Relaxed structures: PtNi3Si4

The amount of Au in PtNi3Si4 was varied, by putting it in place of one Ni atom (site 2 of 3) in cells of 32 and 16 atoms. In each cell the atoms and the lattice relaxed.

Au substituting for Ni (site 2 of 3) in PtNi3Si4 (Pm), 8.33% Au, relaxed in r2SCAN (VASP):
32
Lattice="-5.2594 0 -5.744 5.2703 0 -5.7541 -5.2648 -6.887 0.005" pbc="T T T"
Ni -2.652 -1.724 -9.752
Ni -2.64 -5.12 -9.748
Si 1.035 0 -9.321
Si -4.357 -3.449 -9.159
Si -6.168 -5.077 -8.272
Si -0.903 -1.81 -8.277
Pt -2.614 -3.435 -7.542
Pt -2.665 0 -7.546
Pt 2.679 0 -7.546
Ni 0.028 -3.461 -6.828
Ni -5.237 -3.426 -6.823
Au 0.002 0 -6.786
Si -3.55 -5.105 -6.089
Si 1.715 -1.782 -6.094
Si -3.624 -1.724 -6.144
Si -6.877 -3.444 -5.208
Si -1.612 -3.443 -5.213
Si 3.624 0 -5.204
Si -1.75 0 -5.099
Ni -0.038 -5.166 -4.659
Ni -5.303 -1.721 -4.654
Ni -5.303 -5.15 -4.616
Ni -0.038 -1.736 -4.621
Ni -2.657 -5.163 -4.003
Ni -2.645 -1.767 -3.999
Si -4.362 -3.438 -3.41
Si 0.886 0 -3.409
Si -6.135 -5.166 -2.438
Si -0.87 -1.721 -2.443
Pt -2.619 -3.452 -1.793
Ni 0.006 0 -1.065
Si -3.63 -5.163 -0.395

Au substituting for Ni (site 2 of 3) in PtNi3Si4 (Pm), 8.33% Au, relaxed in PBEsol (VASP):
32
Lattice="-5.2435 0 -5.7012 5.2577 0 -5.7142 -5.2506 -6.8855 0.0065" pbc="T T T"
Ni -2.64 -5.118 -9.663
Ni -2.653 -1.724 -9.671
Si 1.024 0 -9.269
Si -4.337 -3.447 -9.114
Si -6.142 -5.081 -8.199
Si -0.891 -1.804 -8.206
Pt -2.594 -3.433 -7.498
Pt -2.64 0 -7.5
Pt 2.678 0 -7.503
Ni 0.04 -3.453 -6.768
Ni -5.211 -3.433 -6.761
Au 0.014 0 -6.726
Si -3.541 -5.1 -6.056
Si 1.71 -1.786 -6.062
Si -3.613 -1.724 -6.11
Si -6.861 -3.446 -5.156
Si -1.611 -3.44 -5.163
Si 3.611 0 -5.156
Si -1.74 0 -5.043
Ni -5.3 -5.152 -4.591
Ni -0.05 -5.163 -4.639
Ni -5.301 -1.722 -4.632
Ni -0.049 -1.734 -4.598
Ni -2.66 -5.161 -3.963
Ni -2.648 -1.767 -3.955
Si -4.344 -3.439 -3.407
Si 0.892 0 -3.403
Si -6.114 -5.165 -2.401
Si -0.863 -1.721 -2.407
Pt -2.601 -3.452 -1.79
Ni 0.017 0 -1.045
Si -3.62 -5.162 -0.402

Au substituting for Ni (site 2 of 3) in PtNi3Si4 (Pm), 16.7% Au, relaxed in r2SCAN (VASP):
16
Lattice="-5.3168 -3.4601 -0.0015 5.3168 -3.4601 0.0015 0.0015 3.4601 5.7928" pbc="T T T"
Si 3.692 -3.46 0.529
Si -1.746 -3.46 0.674
Ni -0.029 -5.2 1.128
Ni -0.029 -1.72 1.128
Ni 2.631 -1.782 1.756
Ni -2.686 -1.678 1.754
Si 1.027 0 2.207
Si 0.886 -3.46 2.379
Si -0.928 -1.813 3.25
Si 4.388 -1.647 3.251
Pt -2.69 0 3.969
Pt 2.674 0 3.981
Ni 0.014 -3.46 4.707
Au -0.013 0 4.753
Si 1.728 -1.783 5.44
Si 1.728 1.783 5.44

Au substituting for Ni (site 2 of 3) in PtNi3Si4 (Pm), 16.7% Au, relaxed in PBEsol (VASP):
16
Lattice="-5.3003 -3.4594 -0.0002 5.3003 -3.4594 0.0002 0.0001 3.4594 5.7507" pbc="T T T"
Si 3.674 -3.459 0.536
Si -1.737 -3.459 0.689
Ni -0.043 -5.198 1.107
Ni -0.043 -1.721 1.107
Ni 2.61 -1.782 1.755
Ni -2.69 -1.678 1.755
Si 1.013 0 2.178
Si 0.891 -3.459 2.34
Si -0.921 -1.81 3.24
Si 4.379 -1.65 3.24
Pt -2.665 0 3.927
Pt 2.669 0 3.942
Ni 0.025 -3.459 4.684
Au -0.003 0 4.73
Si 1.721 -1.788 5.389
Si 1.721 1.788 5.389
